Relaxed structures: Cd2Ga2O5

Shear strain was applied to Cd2Ga2O5 between [0001] and [11-20]. The strain is the decrease of the right angle between them, in hundredths of a radian. Indices refer to the conventional cell of the ordered crystal (R3m). Only the atoms relaxed in the strained cells.

Cd2Ga2O5 (R3m), relaxed in r2SCAN (VASP):
{"group": "R3m", "cell": {"a": 3.287, "c": 36.515}, "sites": [["Cd", "3a", 0, 0, 0.1609], ["Cd", "3a", 0, 0, 0.999], ["Ga", "3a", 0, 0, 0.4133], ["Ga", "3a", 0, 0, 0.5799], ["O", "3a", 0, 0, 0.08], ["O", "3a", 0, 0, 0.2214], ["O", "3a", 0, 0, 0.3594], ["O", "3a", 0, 0, 0.4672], ["O", "3a", 0, 0, 0.9385]]}

Cd2Ga2O5 (R3m), relaxed in BEEF-vdW (VASP):
{"group": "R3m", "cell": {"a": 3.351, "c": 37.004}, "sites": [["Cd", "3a", 0, 0, 0.1606], ["Cd", "3a", 0, 0, 0.9993], ["Ga", "3a", 0, 0, 0.4133], ["Ga", "3a", 0, 0, 0.5799], ["O", "3a", 0, 0, 0.08], ["O", "3a", 0, 0, 0.2212], ["O", "3a", 0, 0, 0.3593], ["O", "3a", 0, 0, 0.4673], ["O", "3a", 0, 0, 0.9387]]}

Cd2Ga2O5 (R3m), +1.8% shear strain between [0001] and [11-20], relaxed in r2SCAN (VASP):
9
Lattice="-0.0148 -1.6434 2.8465 -0.0148 -1.6434 -2.8465 12.1867 1.7527 -0.9488" pbc="T T T"
O 7.282 0.092 -1.897
Ga 9.253 0.081 -1.897
O 11.222 0.072 -1.898
O 4.073 -1.618 -0.949
O 9.237 -1.563 -0.949
Cd 6.28 -1.54 -0.949
Cd 0.039 -0.049 -0.001
O 2.246 0.038 0
Ga 3.153 -1.612 0.949

Cd2Ga2O5 (R3m), +1.8% shear strain between [0001] and [11-20], relaxed in PBEsol (VASP):
9
Lattice="-0.0148 -1.6429 2.8455 -0.0148 -1.6429 -2.8455 12.1491 1.752 -0.9485" pbc="T T T"
O 7.252 0.09 -1.897
Ga 9.224 0.083 -1.897
O 11.195 0.074 -1.898
O 4.061 -1.618 -0.947
O 9.209 -1.56 -0.949
Cd 6.254 -1.542 -0.949
Cd 0.045 -0.046 -0.001
O 2.239 0.036 0.001
Ga 3.143 -1.612 0.949

Cd2Ga2O5 (R3m), +1.8% shear strain between [0001] and [11-20], relaxed in BEEF-vdW (VASP):
9
Lattice="-0.015 -1.6755 2.9021 -0.015 -1.6755 -2.9021 12.3496 1.7869 -0.9674" pbc="T T T"
O 7.377 0.095 -1.937
Ga 9.377 0.086 -1.936
O 11.375 0.08 -1.936
O 4.133 -1.655 -0.964
Cd 6.378 -1.57 -0.97
O 9.361 -1.589 -0.968
Cd 0.025 -0.041 -0.002
O 2.27 0.029 0.003
Ga 3.194 -1.653 0.971

Cd2Ga2O5 (R3m), +3.6% shear strain between [0001] and [11-20], relaxed in r2SCAN (VASP):
9
Lattice="-0.0297 -1.6434 2.8465 -0.0297 -1.6434 -2.8465 12.2015 1.8619 -0.9488" pbc="T T T"
O 11.223 0.143 -1.899
O 7.282 0.183 -1.897
Ga 9.253 0.162 -1.898
O 4.059 -1.592 -0.947
O 9.222 -1.481 -0.949
Cd 6.265 -1.439 -0.948
Cd 0.04 -0.098 -0.002
O 2.245 0.076 0
Ga 3.138 -1.579 0.949

Cd2Ga2O5 (R3m), +3.6% shear strain between [0001] and [11-20], relaxed in PBEsol (VASP):
9
Lattice="-0.0296 -1.6429 2.8455 -0.0296 -1.6429 -2.8455 12.1638 1.8612 -0.9485" pbc="T T T"
O 11.196 0.147 -1.9
O 7.252 0.179 -1.899
Ga 9.224 0.164 -1.899
O 9.194 -1.479 -0.951
Cd 6.239 -1.443 -0.951
O 4.047 -1.592 -0.943
Cd 0.046 -0.093 -0.004
O 2.237 0.073 0.004
Ga 3.128 -1.58 0.954

Cd2Ga2O5 (R3m), +3.6% shear strain between [0001] and [11-20], relaxed in BEEF-vdW (VASP):
9
Lattice="-0.0301 -1.6755 2.9021 -0.0301 -1.6755 -2.9021 12.3646 1.8982 -0.9674" pbc="T T T"
O 7.377 0.185 -1.936
Ga 9.377 0.167 -1.937
O 11.376 0.153 -1.939
O 4.119 -1.624 -0.961
Cd 6.363 -1.471 -0.969
O 9.346 -1.508 -0.97
Cd 0.025 -0.09 -0.005
O 2.269 0.069 0.005
Ga 3.179 -1.616 0.974

Cd2Ga2O5 (R3m), +5.4% shear strain between [0001] and [11-20], relaxed in r2SCAN (VASP):
9
Lattice="-0.0445 -1.6434 2.8465 -0.0445 -1.6434 -2.8465 12.2164 1.9711 -0.9488" pbc="T T T"
Ga 9.252 0.244 -1.905
O 11.224 0.215 -1.906
O 7.281 0.275 -1.901
O 9.207 -1.4 -0.956
Cd 6.249 -1.336 -0.954
O 4.046 -1.568 -0.933
Cd 0.041 -0.146 -0.01
O 2.243 0.112 0.012
Ga 3.123 -1.548 0.962

Cd2Ga2O5 (R3m), +5.4% shear strain between [0001] and [11-20], relaxed in PBEsol (VASP):
9
Lattice="-0.0444 -1.6429 2.8455 -0.0444 -1.6429 -2.8455 12.1786 1.9704 -0.9485" pbc="T T T"
Ga 9.224 0.248 -1.904
O 11.197 0.223 -1.906
O 7.251 0.27 -1.902
O 9.179 -1.395 -0.955
Cd 6.223 -1.341 -0.955
O 4.034 -1.57 -0.932
Cd 0.047 -0.136 -0.011
O 2.236 0.105 0.013
Ga 3.113 -1.552 0.964

Cd2Ga2O5 (R3m), +5.4% shear strain between [0001] and [11-20], relaxed in BEEF-vdW (VASP):
9
Lattice="-0.0451 -1.6755 2.9021 -0.0451 -1.6755 -2.9021 12.3797 2.0096 -0.9674" pbc="T T T"
Ga 9.377 0.248 -1.942
O 11.376 0.228 -1.943
O 7.376 0.273 -1.939
O 4.105 -1.593 -0.952
Cd 6.347 -1.374 -0.972
O 9.331 -1.427 -0.974
Cd 0.027 -0.135 -0.011
O 2.266 0.108 0.012
Ga 3.164 -1.578 0.982
